Relaxed structures: VWC2

Superlattices of VWC2 and VWB2 were built with (010) interfaces. Each has n planes of C and then n of B, and n was varied. Indices refer to the conventional cell of the ordered crystal (Imm2). On the hexagonal axes of the simpler crystal in which V and W aren't told apart, (010) is of the type {0001}. Each stands free: its atoms and lattice relaxed, so the two kinds of layer share one in-plane lattice. The two pure crystals are given unstrained, in the same structure.

VWBC (Pmn21), 1 + 1 superlattice, relaxed in PBEsol (GPAW):
{"group": "Pmn2_1", "cell": {"a": 2.983, "b": 5.832, "c": 4.705}, "sites": [["B", "2a", 0, 0.0194, 0.4325], ["C", "2a", 0, 0.5069, 0.2998], ["V", "2a", 0, 0.7256, 0.961], ["W", "2a", 0, 0.2568, 0.9734]]}

VWBC (Pmm2), 2 + 2 superlattice, unstable to distortion according to a learned potential, relaxed in PBEsol (GPAW):
{"group": "Pmm2", "cell": {"a": 2.881, "b": 11.683, "c": 4.846}, "sites": [["B", "2g", 0, 0.372, 0.7139], ["B", "2h", 0.5, 0.367, 0.9076], ["C", "2g", 0, 0.1213, 0.6931], ["C", "2h", 0.5, 0.1191, 0.1944], ["V", "1c", 0.5, 0, 0.5271], ["V", "1d", 0.5, 0.5, 0.5685], ["V", "2g", 0, 0.2292, 0.0279], ["W", "1a", 0, 0, 0.028], ["W", "1b", 0, 0.5, 0.0822], ["W", "2h", 0.5, 0.2383, 0.527]]}

VWB2 (Imm2), unstable to distortion according to a learned potential, relaxed in PBEsol (GPAW):
{"group": "Imm2", "cell": {"a": 3.147, "b": 6.159, "c": 4.268}, "sites": [["B", "4d", 0, 0.2582, 0.3959], ["V", "2a", 0, 0, 0.9377], ["W", "2b", 0, 0.5, 0.9372]]}
